Computed properties of Hg3GeSe4 (C2)

Hg3GeSe4 was built from Hg3GeO4 (P1) by replacing O by Se.

rVV10: plane-wave DFT (our DFT code), gave the structure
HSE06+D3(BJ): hybrid DFT (our DFT code), relaxed for itself

Computing times, on virtual CPUs of a shared AMD EPYC server
Method | k-points | One run
rVV10 (our DFT code) | 4×4×4 | 71 s on 1 CPU
HSE06+D3(BJ) (our DFT code) | 3×3×3 | 2 min on 1 CPU
One run is the wall time to compute the 8-atom cell from scratch, at fixed geometry with those k-points, plus any analysis of its bands, orbitals and charges, which differs between methods. Semilocal runs correct the energies, forces and stresses of HSE06+D3(BJ) (our DFT code) for a coarse k-mesh, and a single run's time leaves them out.

An atom moved by 1.4 Å as the cell relaxed, so its bonds may not be those that it was built with. The cell's proportions changed by 42% as it relaxed. Spin-orbit coupling is left out of the properties listed below, though the crystal holds Hg. HSE06+D3(BJ) (our DFT code): In tests on layered crystals, this functional made a layer's own lattice about 1% too small, and put the layers about 3% too close. The HSE06+D3(BJ) k-mesh is coarse, which can put its gap about 0.05 eV off. The geometry comes from the rVV10 functional, which tends to make lattice constants too large, by up to about 3%.

data_Hg3GeSe4
_symmetry_space_group_name_H-M 'C2'
_symmetry_Int_Tables_number 5
_cell_length_a 11.25
_cell_length_b 6.557
_cell_length_c 7.557
_cell_angle_alpha 90
_cell_angle_beta 124.75
_cell_angle_gamma 90
loop_
_atom_site_label
_atom_site_fract_x
_atom_site_fract_y
_atom_site_fract_z
Se1 0.2147 0.647 0.0849
Se2 0.0687 0.0262 0.3176
Ge1 0 0.8255 0
Hg1 0.1791 0.3344 0.2543
Hg2 0 0.5316 0.5

Band gap (eV): rVV10 gives 1.17, HSE06+D3(BJ) gives 2.13
Formation energy (eV/atom): rVV10 gives −0.107, HSE06+D3(BJ) gives −0.191
Volume per atom (Å³): rVV10 gives 28.63, HSE06+D3(BJ) gives 26.59
Bulk modulus (GPa): rVV10 gives 23, HSE06+D3(BJ) gives 21

In rVV10 the gap is indirect; the valence edge is mainly Se p. Local-orbital LDA in the program SIESTA disagrees on the volume per atom, giving 24.00 Å³. OptPBE-vdW in the program VASP disagrees on the volume per atom, giving 30.79 Å³. Local-orbital LDA in the program CP2K has no result, as its relaxation didn't settle in 14 steps. r2SCAN+D3(BJ) in our DFT code has no result, as its relaxation didn't settle in 14 steps.

At 0 K, rVV10 finds no imaginary vibration at the zone centre, though the machine-learned potential SevenNet-l3i5+D3(BJ) finds a vibration that is very soft or unstable.